Relaxed structures: BiSb3Te6

One point defect at a time was put into a sheet of BiSb3Te6: Sb-on-Te antisite (site 2 of 6); Sb-on-Te antisite (site 3 of 6); Te vacancy (site 5 of 6). The perfect cell has 20 atoms. Its lattice was held, and the atoms relaxed.

A neutral Sb-on-Te antisite (site 2 of 6) in a sheet of BiSb3Te6, 20-atom cell, relaxed in PBEsol (GPAW):
20
Lattice="0 -8.497 0 7.38 4.2485 0 0 0 20.4426" pbc="T T F"
Sb 2.463 0 6.482
Te 2.479 -4.248 6.561
Te 6.144 -2.137 6.574
Te 6.144 2.137 6.574
Sb 1.256 -6.419 8.154
Sb 1.256 -2.078 8.154
Sb 4.855 0 8.172
Sb 4.925 -4.248 8.313
Te 3.668 -6.384 10.2
Te 0.016 -4.248 10.214
Te 3.668 -2.113 10.2
Te 0.035 0 10.169
Sb 2.448 -4.248 12.132
Bi 6.147 -2.12 12.188
Sb 2.477 0 12.227
Bi 6.147 2.12 12.188
Te 1.315 -6.364 13.898
Te 4.82 -4.248 13.922
Te 1.315 -2.133 13.898
Te 4.842 0 13.944

A neutral Sb-on-Te antisite (site 3 of 6) in a sheet of BiSb3Te6, 20-atom cell, spin-polarized, relaxed in PBEsol (GPAW):
20
Lattice="0 -8.497 0 7.38 4.2485 0 0 0 20.4426" pbc="T T F"
Te 2.466 -4.249 6.569
Te 6.163 -2.126 6.568
Te 2.453 0 6.565
Te 6.163 2.126 6.568
Sb 1.207 -6.415 8.274
Sb 4.952 -4.248 8.258
Sb 1.207 -2.082 8.274
Sb 4.927 0 8.251
Sb 0.007 0 10.143
Te 3.683 -6.368 10.184
Te 0.021 -4.248 10.162
Te 3.683 -2.129 10.184
Sb 2.413 0 12.078
Sb 2.474 -4.249 12.176
Bi 6.155 -2.146 12.181
Bi 6.155 2.146 12.181
Te 1.326 -6.388 13.868
Te 4.832 -4.248 13.926
Te 1.326 -2.109 13.868
Te 4.805 0 13.883

A neutral Te vacancy (site 5 of 6) in a sheet of BiSb3Te6, 20-atom cell, relaxed in PBEsol (GPAW):
19
Lattice="0 -8.497 0 7.38 4.2485 0 0 0 20.4426" pbc="T T F"
Te 2.46 -4.249 6.559
Te 6.163 -2.074 6.552
Te 2.543 0 6.564
Te 6.163 2.074 6.552
Sb 1.222 -6.421 8.205
Sb 4.902 -4.248 8.15
Sb 1.222 -2.076 8.205
Sb 4.956 0 8.344
Te 3.684 -6.339 10.165
Te 0.086 -4.248 10.161
Te 3.684 -2.158 10.165
Te 7.358 -4.249 10.282
Sb 2.402 0 12.01
Bi 6.067 -1.892 12.21
Bi 6.067 1.892 12.21
Sb 2.513 -4.248 12.303
Te 1.269 -6.404 13.834
Te 1.269 -2.093 13.834
Te 4.919 -4.248 13.89
